Relaxed structures: IrPd2Ge4

A uniaxial stress strained IrPd2Ge4 along [001]. Positive strain is tensile. Indices refer to the conventional cell of the ordered crystal (C2/m). The atoms and the rest of the lattice relaxed, so that the only stress is the imposed one.

IrPd2Ge4 (P-1), -2% uniaxial strain along [001], relaxed in r2SCAN (VASP):
{"group": "P-1", "cell": {"a": 3.367, "b": 6.223, "c": 6.39, "alpha": 114.23, "beta": 105.25, "gamma": 90.03}, "sites": [["Ge", "2i", 0.086, 0.4432, 0.1717], ["Ge", "2i", 0.3609, 0.0385, 0.7211], ["Ir", "1a", 0, 0, 0], ["Pd", "2i", 0.2588, 0.3108, 0.5176]]}

IrPd2Ge4 (P-1), -2% uniaxial strain along [001], relaxed in PBEsol (VASP) (doubtful: it relaxed to a cell whose proportions differ from the given one's by over 8%):
{"group": "P-1", "cell": {"a": 3.197, "b": 6.259, "c": 6.435, "alpha": 113.92, "beta": 104.36, "gamma": 90.01}, "sites": [["Ge", "2i", 0.0838, 0.4381, 0.167], ["Ge", "2i", 0.3569, 0.0422, 0.7133], ["Ir", "1a", 0, 0, 0], ["Pd", "2i", 0.2567, 0.313, 0.5137]]}

IrPd2Ge4 (P-1), -1% uniaxial strain along [001], relaxed in r2SCAN (VASP):
{"group": "C2/m", "cell": {"a": 12.327, "b": 3.339, "c": 6.287, "beta": 115.28}, "sites": [["Ge", "4i", 0.0848, 0, 0.4401], ["Ge", "4i", 0.1404, 0.5, 0.9612], ["Ir", "2a", 0, 0, 0], ["Pd", "4i", 0.2411, 0.5, 0.6887]]}

IrPd2Ge4 (P-1), -1% uniaxial strain along [001], relaxed in PBEsol (VASP) (doubtful: it relaxed to a cell whose proportions differ from the given one's by over 8%):
{"group": "P-1", "cell": {"a": 3.163, "b": 6.323, "c": 6.438, "alpha": 66.02, "beta": 75.79, "gamma": 90.0}, "sites": [["Ge", "2i", 0.0828, 0.4354, 0.8349], ["Ge", "2i", 0.3556, 0.0425, 0.2888], ["Ir", "1a", 0, 0, 0], ["Pd", "2i", 0.2568, 0.3135, 0.4862]]}

IrPd2Ge4 (P-1), +1% uniaxial strain along [001], relaxed in r2SCAN (VASP):
{"group": "P-1", "cell": {"a": 3.27, "b": 6.387, "c": 6.414, "alpha": 114.46, "beta": 90.01, "gamma": 104.82}, "sites": [["Ge", "2i", 0.0831, 0.1655, 0.4344], ["Ge", "2i", 0.3571, 0.714, 0.0386], ["Ir", "1a", 0, 0, 0], ["Pd", "2i", 0.2589, 0.5183, 0.3129]]}

IrPd2Ge4 (P-1), +1% uniaxial strain along [001], relaxed in PBEsol (VASP) (doubtful: it relaxed to a cell whose proportions differ from the given one's by over 8%):
{"group": "P-1", "cell": {"a": 3.124, "b": 6.429, "c": 6.452, "alpha": 114.27, "beta": 90.01, "gamma": 104.06}, "sites": [["Ge", "2i", 0.0812, 0.1626, 0.4311], ["Ge", "2i", 0.3547, 0.709, 0.0429], ["Ir", "1a", 0, 0, 0], ["Pd", "2i", 0.2571, 0.5141, 0.314]]}

IrPd2Ge4 (P-1), +2% uniaxial strain along [001], relaxed in r2SCAN (VASP):
{"group": "P-1", "cell": {"a": 3.223, "b": 6.399, "c": 6.478, "alpha": 114.44, "beta": 90.01, "gamma": 104.58}, "sites": [["Ge", "2i", 0.082, 0.1635, 0.4318], ["Ge", "2i", 0.3558, 0.711, 0.0385], ["Ir", "1a", 0, 0, 0], ["Pd", "2i", 0.2589, 0.5183, 0.3137]]}

IrPd2Ge4 (P-1), +2% uniaxial strain along [001], relaxed in PBEsol (VASP) (doubtful: it relaxed to a cell whose proportions differ from the given one's by over 8%):
{"group": "P-1", "cell": {"a": 3.109, "b": 6.423, "c": 6.515, "alpha": 114.45, "beta": 90.01, "gamma": 104.0}, "sites": [["Ge", "2i", 0.0809, 0.1617, 0.4293], ["Ge", "2i", 0.3543, 0.7082, 0.0432], ["Ir", "1a", 0, 0, 0], ["Pd", "2i", 0.2571, 0.5142, 0.314]]}

IrPd2Ge4 (P-1), +2% uniaxial strain along [001], other dimensions held, relaxed in r2SCAN (VASP):
{"group": "P-1", "cell": {"a": 3.309, "b": 6.404, "c": 6.478, "alpha": 114.87, "beta": 90.0, "gamma": 104.96}, "sites": [["Ge", "2i", 0.0832, 0.1664, 0.4341], ["Ge", "2i", 0.3585, 0.7163, 0.0385], ["Ir", "1a", 0, 0, 0], ["Pd", "2i", 0.2595, 0.519, 0.3119]]}

IrPd2Ge4 (P-1), +2% uniaxial strain along [001], other dimensions held, relaxed in PBEsol (VASP) (doubtful: it relaxed to a cell whose proportions differ from the given one's by over 8%):
{"group": "P-1", "cell": {"a": 3.141, "b": 6.457, "c": 6.515, "alpha": 65.46, "beta": 89.99, "gamma": 75.93}, "sites": [["Ge", "2i", 0.0816, 0.837, 0.4302], ["Ge", "2i", 0.3544, 0.2908, 0.0422], ["Ir", "1a", 0, 0, 0], ["Pd", "2i", 0.2572, 0.4854, 0.3137]]}
